Y2Re4GaGeC2 (Amm2)

This crystal was modelled from YRe2SiC (Cmcm) by replacing 50% of the Si by Ge in an ordered pattern, then replacing Si by Ga.

Method
We optimised the atoms and lattice with plane-wave PBEsol in GPAW, keeping the symmetry. For comparison we relaxed it with the machine-learned potential PET-OMat-S.

Computing times, on virtual CPUs of a shared server
Method | k-points | One run
PBEsol (GPAW) | 9×9×4 | 1.9 min on 8 CPUs
SCAN (VASP) | 9×9×4 | not given
PET-OMat-S | n/a | under 1 s on 1 CPU
One run is the wall time to compute the 10-atom cell from scratch, at fixed geometry with those k-points, plus any analysis of its bands, orbitals and charges, which differs between methods.

A machine-learned potential finds that this structure, once disturbed, distorts and gains at least 11 meV per atom. The density of states is a broadened average over interpolated bands, and can be 20% or more from the value at the Fermi level itself. The formation energy's elemental references include diamond-cubic C.

Structure
Orthorhombic, Amm2 (No. 38), with a = 7.517 Å, b = 3.931 Å, c = 10.710 Å
C 4c (0.248, 0, 0.0006)
Ge 2b (1/2, 0, 0.7377)
Ga 2a (0, 0, 0.2610)
Y 2b (1/2, 0, 0.4598), 2a (0, 0, 0.5398)
Re 4c (0.311, 0, 0.1750), 4c (0.192, 0, 0.8253)

Properties
Property | PBEsol | PET-OMat-S
Formation energy (eV/atom) | −0.283 | −0.283
Volume per atom (Å³) | 15.82 | 16.29
Bulk modulus (GPa) | n/a | 185
Density of states at E_F (states/eV per atom) | 0.42 | n/a

It has no band gap in PBEsol, and the states at the Fermi level are mainly Re d.

Stability
At 0 K, PET-OMat-S finds it unstable, with imaginary vibration in a supercell of 80 atoms (down to 59i cm⁻¹).